Relaxed structures: Hg2AsBr

In Hg2AsBr, every As atom was replaced by P, Sb or Bi. Each began in the structure of Hg2AsBr, and the atoms and the lattice relaxed within its symmetry.

Hg2SbBr (R3m), held on the lattice of Hg2AsBr, relaxed in PBE+D3(BJ) (VASP):
{"group": "R3m", "cell": {"a": 4.504, "c": 21.837}, "sites": [["Br", "3a", 0, 0, 0.1192], ["Hg", "3a", 0, 0, 0.5121], ["Hg", "3a", 0, 0, 0.9835], ["Sb", "3a", 0, 0, 0.6353]]}
